Relaxed structures: MgSiO3

In MgSiO3, one Si atom in 6 was replaced by C, Ag or Pb. All runs used one cell of 30 atoms, in which the atoms and the lattice relaxed.

C substituting for Si in MgSiO3 (Cmcm), 1 in 6, relaxed in PBEsol (VASP):
30
Lattice="4.0155 4.5856 0.0346 -4.1188 4.6771 -0.0497 0.0676 -0.0099 6.8672" pbc="T T T"
O -0.096 5.722 0.368
O 2.7 5.641 0.468
O 0.909 1.21 0.607
Mg -1.462 7.05 1.379
Mg 1.258 7.017 1.431
O 1.346 3.93 1.728
O -1.401 3.957 1.695
O -0.081 8.328 1.704
Mg -0.017 2.483 2.05
O 0.015 5.738 3.073
O 2.794 5.703 3.093
O -2.763 5.77 3.07
Si -0.06 9.018 3.15
Si -1.367 4.696 3.444
Si 1.356 4.647 3.456
O -2.735 3.54 3.839
O -0.025 3.461 3.827
O 2.682 3.485 3.87
Mg -1.398 2.265 4.853
Mg 1.493 2.222 4.958
O -1.363 5.315 5.19
O 1.382 5.281 5.179
O 0.034 0.914 5.473
Mg 0.021 6.958 5.52
O 2.534 3.181 6.427
O -2.378 3.254 6.392
O 0.098 3.423 6.435
C -0.048 1.003 6.744
Si -1.221 4.411 6.763
Si 1.452 4.42 6.794

Ag substituting for Si in MgSiO3 (Cmcm), 1 in 6, relaxed in PBEsol (VASP):
{"group": "C2/m", "cell": {"a": 9.196, "b": 8.318, "c": 6.755, "beta": 90.71}, "sites": [["Ag", "2a", 0, 0, 0], ["Mg", "4i", 0.2325, 0.5, 0.264], ["Mg", "8j", 0.241, 0.1695, 0.249], ["O", "4i", 0.0877, 0, 0.2694], ["O", "4i", 0.1259, 0.5, 0.9531], ["O", "4i", 0.1265, 0.5, 0.558], ["O", "8j", 0.0714, 0.3339, 0.2573], ["O", "8j", 0.1247, 0.1651, 0.5636], ["O", "8j", 0.1363, 0.1941, 0.9505], ["Si", "2c", 0, 0, 0.5], ["Si", "4g", 0, 0.3397, 0], ["Si", "4h", 0, 0.3337, 0.5]]}

Ag substituting for Si in MgSiO3 (Cmcm), 1 in 6, relaxed in r2SCAN (VASP):
{"group": "C2/m", "cell": {"a": 9.186, "b": 8.303, "c": 6.748, "beta": 90.93}, "sites": [["Ag", "2a", 0, 0, 0], ["Mg", "4i", 0.2314, 0.5, 0.2713], ["Mg", "8j", 0.2412, 0.1699, 0.246], ["O", "4i", 0.0885, 0, 0.2702], ["O", "4i", 0.1252, 0.5, 0.9538], ["O", "4i", 0.1259, 0.5, 0.5594], ["O", "8j", 0.0718, 0.3339, 0.2585], ["O", "8j", 0.124, 0.1648, 0.565], ["O", "8j", 0.1351, 0.1955, 0.9508], ["Si", "2c", 0, 0, 0.5], ["Si", "4g", 0, 0.3403, 0], ["Si", "4h", 0, 0.3332, 0.5]]}

Pb substituting for Si in MgSiO3 (Cmcm), 1 in 6, relaxed in PBEsol (VASP):
{"group": "C2/m", "cell": {"a": 9.296, "b": 8.369, "c": 6.877, "beta": 90.39}, "sites": [["Mg", "4i", 0.2276, 0.5, 0.711], ["Mg", "8j", 0.2441, 0.1717, 0.7484], ["O", "4i", 0.0946, 0, 0.7225], ["O", "4i", 0.1234, 0.5, 0.0509], ["O", "4i", 0.1238, 0.5, 0.4416], ["O", "8j", 0.0746, 0.3336, 0.7409], ["O", "8j", 0.1227, 0.1661, 0.4354], ["O", "8j", 0.1329, 0.1994, 0.0578], ["Pb", "2a", 0, 0, 0], ["Si", "2c", 0, 0, 0.5], ["Si", "4g", 0, 0.3429, 0], ["Si", "4h", 0, 0.3319, 0.5]]}

Pb substituting for Si in MgSiO3 (Cmcm), 1 in 6, relaxed in r2SCAN (VASP):
{"group": "C2/m", "cell": {"a": 9.281, "b": 8.348, "c": 6.879, "beta": 90.07}, "sites": [["Mg", "4i", 0.2274, 0.5, 0.702], ["Mg", "8j", 0.2443, 0.1722, 0.7526], ["O", "4i", 0.095, 0, 0.7218], ["O", "4i", 0.1223, 0.5, 0.0509], ["O", "4i", 0.123, 0.5, 0.4393], ["O", "8j", 0.0756, 0.3338, 0.739], ["O", "8j", 0.1219, 0.1656, 0.4333], ["O", "8j", 0.1317, 0.2003, 0.0564], ["Pb", "2a", 0, 0, 0], ["Si", "2c", 0, 0, 0.5], ["Si", "4g", 0, 0.3435, 0], ["Si", "4h", 0, 0.3314, 0.5]]}
